Relaxed structures: MgGeN2

In MgGeN2, every N atom was replaced by P or As. Each began in the structure of MgGeN2, and the atoms and the lattice relaxed within its symmetry.

MgGeN2 (Pna21), relaxed in vdW-DF-cx (SIESTA):
{"group": "Pna2_1", "cell": {"a": 5.558, "b": 6.711, "c": 5.231}, "sites": [["Ge", "4a", 0.0731, 0.6258, 0.0076], ["Mg", "4a", 0.0843, 0.1231, 0.9998], ["N", "4a", 0.06, 0.6081, 0.3692], ["N", "4a", 0.0993, 0.1426, 0.4047]]}

MgGeP2 (Pna21), relaxed in vdW-DF-cx (SIESTA):
{"group": "Pna2_1", "cell": {"a": 6.801, "b": 8.185, "c": 6.53}, "sites": [["Ge", "4a", 0.0731, 0.6267, 0.0088], ["Mg", "4a", 0.0905, 0.1206, 0.0048], ["P", "4a", 0.0594, 0.6145, 0.3715], ["P", "4a", 0.0966, 0.1379, 0.3962]]}

MgGeAs2 (Pna21), relaxed in vdW-DF-cx (SIESTA):
{"group": "Pna2_1", "cell": {"a": 7.093, "b": 8.472, "c": 6.795}, "sites": [["As", "4a", 0.0598, 0.6177, 0.3735], ["As", "4a", 0.0945, 0.1353, 0.3937], ["Ge", "4a", 0.0743, 0.6266, 0.0087], ["Mg", "4a", 0.0938, 0.1195, 0.0053]]}
